Relaxed structures: URh2B2C

The amount of La in URh2B2C was varied, by putting it in place of one U atom in cells of 54 and 30 atoms. In each cell the atoms and the lattice relaxed.

URh2B2C (I4/mmm), spin-polarized, relaxed in PBEsol:
{"group": "I4/mmm", "cell": {"a": 3.723, "c": 10.271}, "sites": [["B", "4e", 0, 0, 0.3535], ["C", "2b", 0, 0, 0.5], ["Rh", "4d", 0, 0.5, 0.25], ["U", "2a", 0, 0, 0]]}

La substituting for U in URh2B2C (I4/mmm), 11.1% La, spin-polarized, relaxed in PBEsol:
{"group": "I4/mmm", "cell": {"a": 11.214, "c": 10.265}, "sites": [["B", "4e", 0, 0, 0.3526], ["B", "16m", 0.1677, 0.1677, 0.1464], ["B", "16n", 0, 0.333, 0.3533], ["C", "2b", 0, 0, 0.5], ["C", "8h", 0.1767, 0.1767, 0], ["C", "8j", 0, 0.3321, 0.5], ["La", "2a", 0, 0, 0], ["Rh", "4d", 0, 0.5, 0.25], ["Rh", "16k", 0.1664, 0.3336, 0.25], ["Rh", "16n", 0, 0.1674, 0.2498], ["U", "8h", 0.1652, 0.1652, 0.5], ["U", "8i", 0, 0.3348, 0]]}

La substituting for U in URh2B2C (I4/mmm), 11.1% La, spin-polarized, relaxed in r2SCAN:
{"group": "I4/mmm", "cell": {"a": 11.46, "c": 10.19}, "sites": [["B", "4e", 0, 0, 0.3517], ["B", "16m", 0.167, 0.167, 0.1476], ["B", "16n", 0, 0.3331, 0.3522], ["C", "2b", 0, 0, 0.5], ["C", "8h", 0.1751, 0.1751, 0], ["C", "8j", 0, 0.3281, 0.5], ["La", "2a", 0, 0, 0], ["Rh", "4d", 0, 0.5, 0.25], ["Rh", "16k", 0.1665, 0.3335, 0.25], ["Rh", "16n", 0, 0.1674, 0.2502], ["U", "8h", 0.1678, 0.1678, 0.5], ["U", "8i", 0, 0.3325, 0]]}
